Crystal record: ZrNbMo (P3m1)

The starting structure is a calculated one from the Alexandria database (agm001277566).

r2SCAN: meta-GGA DFT (our DFT code), gave the structure
HSE06: hybrid DFT (our DFT code), relaxed for itself

Computing times, on virtual CPUs of a shared AMD EPYC server
Method | k-points | One run
r2SCAN (our DFT code) | 9×9×12 | 32 s on 1 CPU
r2SCAN+rVV10 (VASP) | 9×9×12 | not given
HSE06 (our DFT code) | 7×7×10 | 49 s on 2 CPUs
PBEsol+DMFT (w2dynamics) | 18×14×14 | not given
One run is the wall time to compute the 3-atom cell from scratch, at fixed geometry with those k-points, plus any analysis of its bands, orbitals and charges, which differs between methods. DMFT's k-points and times are for primitive cells, which can have fewer atoms, and one run covers its bands and all the iterations of its loop.

The plasma energy is the unscreened one, from the bands' slopes on the Fermi surface, which was sampled on a fine grid of its own, and not on the k-mesh. It is not the plasmon's energy, which is shifted by transitions between bands. Among metals that have been measured, Drude fits to optical data mostly come within 10% of such values for simple and noble metals. They are up to about 40% lower for transition metals and their compounds, and lower still for strongly correlated ones. The mean over directions is a root mean square. The resistivity is only the part that phonons cause in a perfect, ordered crystal, by the Boltzmann equation with harmonic phonons and no thermal expansion. In tests, half of 74 compounds measured 1.1 to 2 times r2SCAN's value, or 1.2 to 2.1 times PBEsol's, in part from their defects. A quarter measured more, carbides often several times as much, and a few about a third less than was computed. The mean over directions is the inverse of the mean conductivity, and is near a polycrystal's value. HSE06 tends to make a metal's bands too wide and its moments too large, so a GGA is often nearer to measurement.

Formation energy (eV/atom): r2SCAN gives 0.023, HSE06 gives 0.032
Volume per atom (Å³): r2SCAN gives 18.53, HSE06 gives 18.36
Resistivity from phonons at 300 K (mean over directions), in μΩ cm: r2SCAN gives 23.7
Drude plasma energy (mean over directions), in eV: r2SCAN gives 5.86

It has no band gap in r2SCAN, and the states at the Fermi level are mainly Nb d, Zr d and Mo d. It has none in HSE06 either. Dynamical mean-field theory (PBEsol+DMFT in w2dynamics; U = 3.2 eV and J = 0.53 eV on Mo d; U = 3 eV and J = 0.48 eV on Nb d) describes the paramagnet at 600 K. Such results depend on U and J. The paramagnet is a Fermi liquid. It has a mass enhancement of 1.1 and no large unscreened d moment.

At 0 K, r2SCAN finds no imaginary vibration in a supercell of 108 atoms. In r2SCAN it is unstable against its elements.

The crystal is trigonal (P3m1). Its primitive cell in POSCAR format:
ZrNbMo
1.0
4.5703 0 0
-2.2852 3.958 0
0 0 3.0734
Zr Nb Mo
1 1 1
Direct
0 0 0.9954
0.3333 0.6667 0.39
0.6667 0.3333 0.6635